Relaxed structures: Ca2UP2O10

In Ca2UP2O10, every P atom was replaced by As or Sb. Each began in the structure of Ca2UP2O10, and the atoms and the lattice relaxed within its symmetry.

Ca2UP2O10 (C2/m), unstable to distortion according to a learned potential, relaxed in HSE06:
{"group": "C2/m", "cell": {"a": 11.733, "b": 5.559, "c": 6.351, "beta": 108.03}, "sites": [["Ca", "4i", 0.1599, 0, 0.2238], ["O", "4i", 0.0338, 0.5, 0.2506], ["O", "4i", 0.0434, 0, 0.8188], ["O", "4i", 0.2335, 0.5, 0.0434], ["O", "8j", 0.1582, 0.222, 0.6024], ["P", "4i", 0.1583, 0, 0.7548], ["U", "2d", 0, 0.5, 0.5]]}

Ca2UP2O10 (C2/m), unstable to distortion according to a learned potential, relaxed in PBEsol+U:
{"group": "C2/m", "cell": {"a": 11.706, "b": 5.545, "c": 6.265, "beta": 108.84}, "sites": [["Ca", "4i", 0.1597, 0, 0.2309], ["O", "4i", 0.0342, 0.5, 0.2448], ["O", "4i", 0.044, 0, 0.8201], ["O", "4i", 0.2295, 0.5, 0.0306], ["O", "8j", 0.161, 0.2226, 0.6021], ["P", "4i", 0.1611, 0, 0.7598], ["U", "2d", 0, 0.5, 0.5]]}

Ca2UP2O10 (C2/m), unstable to distortion according to a learned potential, relaxed in r2SCAN+D3(BJ):
{"group": "C2/m", "cell": {"a": 11.686, "b": 5.492, "c": 6.263, "beta": 109.34}, "sites": [["Ca", "4i", 0.1587, 0, 0.2308], ["O", "4i", 0.0366, 0.5, 0.2468], ["O", "4i", 0.046, 0, 0.8186], ["O", "4i", 0.2272, 0.5, 0.0299], ["O", "8j", 0.1622, 0.2233, 0.6039], ["P", "4i", 0.1631, 0, 0.761], ["U", "2d", 0, 0.5, 0.5]]}

Ca2UAs2O10 (C2/m), unstable to distortion according to a learned potential, relaxed in PBEsol:
{"group": "C2/m", "cell": {"a": 11.881, "b": 5.716, "c": 6.488, "beta": 111.35}, "sites": [["As", "4i", 0.1658, 0, 0.7752], ["Ca", "4i", 0.1598, 0, 0.2464], ["O", "4i", 0.0368, 0.5, 0.2572], ["O", "4i", 0.041, 0, 0.8383], ["O", "4i", 0.2147, 0.5, 0.9912], ["O", "8j", 0.1604, 0.2301, 0.5963], ["U", "2d", 0, 0.5, 0.5]]}

Ca2UAs2O10 (C2/m), unstable to distortion according to a learned potential, relaxed in r2SCAN:
{"group": "C2/m", "cell": {"a": 11.918, "b": 5.734, "c": 6.495, "beta": 111.19}, "sites": [["As", "4i", 0.1659, 0, 0.7731], ["Ca", "4i", 0.1596, 0, 0.2447], ["O", "4i", 0.0364, 0.5, 0.2583], ["O", "4i", 0.0417, 0, 0.8347], ["O", "4i", 0.2157, 0.5, 0.9957], ["O", "8j", 0.161, 0.2291, 0.5978], ["U", "2d", 0, 0.5, 0.5]]}

Ca2UAs2O10 (C2/m), unstable to distortion according to a learned potential, relaxed in PBEsol+U:
{"group": "C2/m", "cell": {"a": 11.926, "b": 5.756, "c": 6.453, "beta": 111.09}, "sites": [["As", "4i", 0.1651, 0, 0.7729], ["Ca", "4i", 0.1605, 0, 0.247], ["O", "4i", 0.0325, 0.5, 0.2536], ["O", "4i", 0.0404, 0, 0.8359], ["O", "4i", 0.2167, 0.5, 0.9922], ["O", "8j", 0.1609, 0.229, 0.5948], ["U", "2d", 0, 0.5, 0.5]]}

Ca2UAs2O10 (C2/m), unstable to distortion according to a learned potential, relaxed in r2SCAN+D3(BJ):
{"group": "C2/m", "cell": {"a": 11.878, "b": 5.708, "c": 6.45, "beta": 111.48}, "sites": [["As", "4i", 0.1674, 0, 0.7746], ["Ca", "4i", 0.1593, 0, 0.2463], ["O", "4i", 0.0367, 0.5, 0.2572], ["O", "4i", 0.0428, 0, 0.8358], ["O", "4i", 0.2132, 0.5, 0.9924], ["O", "8j", 0.1618, 0.2292, 0.5972], ["U", "2d", 0, 0.5, 0.5]]}

Ca2USb2O10 (C2/m), unstable to distortion according to a learned potential, relaxed in PBEsol:
{"group": "C2/m", "cell": {"a": 13.394, "b": 5.683, "c": 5.595, "beta": 100.2}, "sites": [["Ca", "4i", 0.2379, 0, 0.7154], ["O", "4i", 0.0473, 0, 0.8192], ["O", "4i", 0.0582, 0.5, 0.8144], ["O", "4i", 0.2352, 0, 0.1119], ["O", "8j", 0.1287, 0.2561, 0.4086], ["Sb", "4i", 0.1016, 0, 0.1762], ["U", "2d", 0, 0.5, 0.5]]}

Ca2USb2O10 (C2/m), unstable to distortion according to a learned potential, relaxed in r2SCAN:
{"group": "C2/m", "cell": {"a": 13.598, "b": 5.694, "c": 5.541, "beta": 101.19}, "sites": [["Ca", "4i", 0.2412, 0, 0.7186], ["O", "4i", 0.0449, 0, 0.8181], ["O", "4i", 0.0596, 0.5, 0.8173], ["O", "4i", 0.2327, 0, 0.1164], ["O", "8j", 0.1279, 0.2566, 0.4068], ["Sb", "4i", 0.1012, 0, 0.1762], ["U", "2d", 0, 0.5, 0.5]]}

Ca2USb2O10 (C2/m), unstable to distortion according to a learned potential, relaxed in PBEsol+U:
{"group": "C2/m", "cell": {"a": 13.402, "b": 5.713, "c": 5.609, "beta": 100.17}, "sites": [["Ca", "4i", 0.2372, 0, 0.7124], ["O", "4i", 0.0467, 0, 0.8192], ["O", "4i", 0.0573, 0.5, 0.8109], ["O", "4i", 0.2355, 0, 0.1078], ["O", "8j", 0.1297, 0.255, 0.4061], ["Sb", "4i", 0.1024, 0, 0.175], ["U", "2d", 0, 0.5, 0.5]]}

Ca2USb2O10 (C2/m), unstable to distortion according to a learned potential, relaxed in r2SCAN+D3(BJ):
{"group": "C2/m", "cell": {"a": 13.768, "b": 5.648, "c": 5.421, "beta": 102.17}, "sites": [["Ca", "4i", 0.2458, 0, 0.7207], ["O", "4i", 0.0426, 0, 0.8113], ["O", "4i", 0.0617, 0.5, 0.8261], ["O", "4i", 0.2316, 0, 0.1215], ["O", "8j", 0.128, 0.2592, 0.41], ["Sb", "4i", 0.1011, 0, 0.1758], ["U", "2d", 0, 0.5, 0.5]]}
